Relaxed structures: Mo3Si

A uniaxial stress strained Mo3Si along [001]. Positive strain is tensile. The atoms and the rest of the lattice relaxed, so that the only stress is the imposed one.

Mo3Si (Pm-3n), relaxed in r2SCAN (VASP):
{"group": "Pm-3n", "cell": {"a": 4.89}, "sites": [["Mo", "6c", 0, 0.5, 0.25], ["Si", "2a", 0, 0, 0]]}

Mo3Si (Pm-3n), -1.5% uniaxial strain along [001], relaxed in r2SCAN (VASP):
{"group": "P4_2/mmc", "cell": {"a": 4.907, "c": 4.817}, "sites": [["Mo", "2e", 0, 0, 0.25], ["Mo", "4k", 0.2497, 0.5, 0.5], ["Si", "2c", 0, 0.5, 0]]}

Mo3Si (Pm-3n), -1.5% uniaxial strain along [001], relaxed in PBEsol (GPAW):
{"group": "P4_2/mmc", "cell": {"a": 4.879, "c": 4.789}, "sites": [["Mo", "2e", 0, 0, 0.25], ["Mo", "4k", 0.2499, 0.5, 0.5], ["Si", "2c", 0, 0.5, 0]]}

Mo3Si (Pm-3n), -3% uniaxial strain along [001], relaxed in r2SCAN (VASP):
{"group": "P4_2/mmc", "cell": {"a": 4.925, "c": 4.743}, "sites": [["Mo", "2e", 0, 0, 0.25], ["Mo", "4k", 0.2496, 0.5, 0.5], ["Si", "2c", 0, 0.5, 0]]}

Mo3Si (Pm-3n), -3% uniaxial strain along [001], relaxed in PBEsol (GPAW):
{"group": "P4_2/mmc", "cell": {"a": 4.897, "c": 4.716}, "sites": [["Mo", "2e", 0, 0, 0.25], ["Mo", "4k", 0.2499, 0.5, 0.5], ["Si", "2c", 0, 0.5, 0]]}

Mo3Si (Pm-3n), -4.5% uniaxial strain along [001], relaxed in r2SCAN (VASP):
{"group": "P4_2/mmc", "cell": {"a": 4.944, "c": 4.67}, "sites": [["Mo", "2e", 0, 0, 0.25], ["Mo", "4k", 0.2495, 0.5, 0.5], ["Si", "2c", 0, 0.5, 0]]}

Mo3Si (Pm-3n), -4.5% uniaxial strain along [001], relaxed in PBEsol (GPAW):
{"group": "P4_2/mmc", "cell": {"a": 4.916, "c": 4.643}, "sites": [["Mo", "2e", 0, 0, 0.25], ["Mo", "4k", 0.2499, 0.5, 0.5], ["Si", "2c", 0, 0.5, 0]]}

Mo3Si (Pm-3n), -4.5% uniaxial strain along [001], other dimensions held, relaxed in r2SCAN (VASP):
{"group": "P4_2/mmc", "cell": {"a": 4.89, "c": 4.67}, "sites": [["Mo", "2e", 0, 0, 0.25], ["Mo", "4k", 0.2497, 0.5, 0.5], ["Si", "2c", 0, 0.5, 0]]}

Mo3Si (Pm-3n), -4.5% uniaxial strain along [001], other dimensions held, relaxed in PBEsol (GPAW):
{"group": "P4_2/mmc", "cell": {"a": 4.862, "c": 4.643}, "sites": [["Mo", "2e", 0, 0, 0.25], ["Mo", "4k", 0.25, 0.5, 0.5], ["Si", "2c", 0, 0.5, 0]]}
